Crystal record: Fe3Co2Ni7 (Pmmm)

The starting structure is that of Ni3Fe (Pm-3m), with 2/9 of the Ni replaced by Co in one ordered arrangement.

How was it computed?
We optimised the atoms and lattice with plane-wave PBE in VASP, keeping the symmetry. For comparison we relaxed it with the machine-learned potential MACE-MPA-0.

Computing times, on virtual CPUs of a shared server
Method | k-points | One run
PBE (VASP) | 9×9×3 | 3.7 min on 8 CPUs
MACE-MPA-0 | n/a | under 1 s on 1 CPU
One run is the wall time to compute the 12-atom cell from scratch, at fixed geometry with those k-points, plus any analysis of its bands, orbitals and charges, which differs between methods.

The density of states is a broadened average over interpolated bands, and can be 20% or more from the value at the Fermi level itself. The spins were started parallel, and another order may lie lower. The k-mesh alone can make changes of about 3% in the density of states, so its trend here is hardly resolved.

What does the calculation predict?
Property | PBE | MACE-MPA-0
Formation energy (eV/atom) | −0.073 | −0.067
Spin moment per atom (μB) | 1.30 | n/a
Volume per atom (Å³) | 11.07 | 11.20
Bulk modulus (GPa) | n/a | 202
Density of states within 0.4 eV of E_F (states/eV per atom) | 0.81 | n/a

It has no band gap in PBE, and the states at the Fermi level are mainly Ni d and Co d.

What is known of its stability?
At 0 K, MACE-MPA-0 finds no imaginary vibration in a supercell of 48 atoms.

Where are the atoms?
The crystal is orthorhombic (Pmmm). Its primitive cell in fractional coordinates:
a, b, c = 3.594, 3.512, 10.521 Å; α, β, γ = 90°, 90°, 90°
Fe 0 0 0
Fe 0 0 0.6689
Fe 0 0 0.3311
Co 0 0.5 0.8329
Co 0 0.5 0.1671
Ni 0.5 0 0.8337
Ni 0.5 0.5 0
Ni 0 0.5 0.5
Ni 0.5 0 0.5
Ni 0.5 0.5 0.6672
Ni 0.5 0 0.1663
Ni 0.5 0.5 0.3328